Relaxed structures: MgCd2Se3

Films of MgCd2Se3 were cut with (10-10) or (11-20) faces. Each has the bulk's composition, and bare surfaces. Indices refer to the conventional cell of the ordered crystal (P-3m1). On the cubic axes of the simpler crystal in which Mg and Cd aren't told apart, (10-10) is of the type {211} and (11-20) is of the type {110}. The in-plane lattice was held at the bulk's, and all atoms relaxed.

MgCd2Se3 (P-3m1), relaxed in MS0 (VASP):
{"group": "P-3m1", "cell": {"a": 3.977, "c": 9.749}, "sites": [["Cd", "2d", "1/3", "2/3", 0.1704], ["Mg", "1b", 0, 0, 0.5], ["Se", "1a", 0, 0, 0], ["Se", "2d", "1/3", "2/3", 0.6571]]}

The (10-10) surface of MgCd2Se3 (P-3m1), 10.3 Å film, relaxed in PBEsol (VASP):
18
Lattice="3.9479 0 0 0 9.6514 0 0 0 22.1188" pbc="T T F"
Se 0 6.658 6.59
Cd 0 1.576 7.12
Se 1.974 0.002 7.424
Mg 1.974 5.407 7.654
Se 0 3.655 8.557
Cd 0 7.903 8.856
Cd 1.974 1.567 9.745
Se 1.974 6.444 10.231
Se 0 0 11.059
Mg 0 4.826 11.059
Se 1.974 3.208 11.887
Cd 1.974 8.084 12.374
Cd 0 1.749 13.262
Se 0 5.997 13.562
Mg 1.974 4.244 14.465
Se 1.974 9.65 14.695
Cd 0 8.075 14.999
Se 0 2.993 15.528

The (10-10) surface of MgCd2Se3 (P-3m1), 10.3 Å film, relaxed in MS0 (VASP) (doubtful: this method may have relaxed the cell to another structure than the given one):
18
Lattice="3.9773 0 0 0 9.7485 0 0 0 22.1188" pbc="T T F"
Se 0 7.103 6.456
Cd 0 1.907 7.33
Mg 1.989 5.714 7.38
Se 1.989 0.301 7.464
Se 0 4.174 8.368
Cd 0 7.996 8.853
Cd 1.989 1.498 9.827
Se 1.989 6.56 10.331
Se 0 0 11.059
Mg 0 4.874 11.059
Se 1.989 3.188 11.788
Cd 1.989 8.25 12.292
Cd 0 1.753 13.266
Se 0 5.574 13.751
Mg 1.989 4.035 14.739
Se 1.989 9.447 14.654
Cd 0 7.841 14.789
Se 0 2.646 15.663

The (11-20) surface of MgCd2Se3 (P-3m1), 7.9 Å film, relaxed in HSE06 (VASP):
24
Lattice="9.7322 0 0 0 6.879 0 0 0 18.9228" pbc="T T F"
Se 3.356 1.166 6.33
Se 0 3.439 6.285
Se 6.376 5.713 6.33
Cd 8.057 1.091 6.794
Cd 1.675 5.788 6.794
Mg 4.866 3.439 6.93
Cd 1.648 2.299 8.026
Cd 8.084 4.58 8.026
Mg 4.866 0 8.104
Se 0 0 8.519
Se 6.42 2.245 8.537
Se 3.312 4.634 8.537
Se 3.312 1.195 10.386
Se 0 3.439 10.404
Se 6.42 5.684 10.386
Mg 4.866 3.439 10.819
Cd 8.084 1.14 10.896
Cd 1.648 5.739 10.896
Mg 4.866 0 11.993
Cd 1.675 2.348 12.129
Cd 8.057 4.531 12.129
Se 0 0 12.638
Se 6.376 2.274 12.593
Se 3.356 4.605 12.593

The (11-20) surface of MgCd2Se3 (P-3m1), 7.9 Å film, relaxed in PBEsol (VASP):
24
Lattice="9.6514 0 0 0 6.838 0 0 0 18.9228" pbc="T T F"
Se 0 3.419 6.341
Se 3.308 1.136 6.354
Se 6.343 5.702 6.354
Cd 8.008 1.086 6.821
Cd 1.644 5.752 6.821
Mg 4.826 3.419 6.92
Cd 1.64 2.275 8.083
Cd 8.012 4.563 8.083
Mg 4.826 0 8.153
Se 0 0 8.58
Se 6.376 2.247 8.566
Se 3.275 4.591 8.566
Se 0 3.419 10.343
Se 3.275 1.172 10.357
Se 6.376 5.666 10.357
Cd 8.012 1.144 10.839
Mg 4.826 3.419 10.769
Cd 1.64 5.694 10.839
Mg 4.826 0 12.003
Cd 1.644 2.333 12.102
Cd 8.008 4.505 12.102
Se 0 0 12.582
Se 6.343 2.283 12.569
Se 3.308 4.555 12.569

The (11-20) surface of MgCd2Se3 (P-3m1), 7.9 Å film, relaxed in r2SCAN (VASP):
24
Lattice="9.7396 0 0 0 6.8841 0 0 0 18.9228" pbc="T T F"
Se 3.347 1.172 6.341
Se 0 3.442 6.3
Se 6.392 5.712 6.341
Cd 8.073 1.092 6.787
Cd 1.666 5.792 6.787
Mg 4.87 3.442 6.917
Mg 4.87 0 8.107
Cd 1.647 2.304 8.066
Cd 8.092 4.58 8.066
Se 0 0 8.537
Se 6.421 2.241 8.53
Se 3.318 4.643 8.53
Se 3.318 1.201 10.392
Se 0 3.442 10.385
Se 6.421 5.683 10.392
Mg 4.87 3.442 10.816
Cd 8.092 1.138 10.857
Cd 1.647 5.747 10.857
Mg 4.87 0 12.006
Cd 1.666 2.35 12.136
Cd 8.073 4.534 12.136
Se 0 0 12.623
Se 6.392 2.27 12.582
Se 3.347 4.614 12.582

The (11-20) surface of MgCd2Se3 (P-3m1), 7.9 Å film, relaxed in MS0 (VASP):
24
Lattice="9.7485 0 0 0 6.8888 0 0 0 18.9228" pbc="T T F"
Se 3.367 1.179 6.317
Se 0 3.444 6.29
Se 6.381 5.71 6.317
Cd 8.078 1.071 6.781
Cd 1.671 5.818 6.781
Mg 4.874 3.444 6.913
Cd 1.659 2.297 8.013
Cd 8.09 4.592 8.013
Mg 4.874 0 8.086
Se 0 0 8.521
Se 6.426 2.227 8.512
Se 3.322 4.662 8.512
Se 3.322 1.217 10.41
Se 0 3.444 10.402
Se 6.426 5.672 10.41
Mg 4.874 3.444 10.837
Cd 8.09 1.147 10.91
Cd 1.659 5.742 10.91
Mg 4.874 0 12.01
Cd 1.671 2.373 12.142
Cd 8.078 4.515 12.142
Se 0 0 12.633
Se 6.381 2.265 12.606
Se 3.367 4.624 12.606
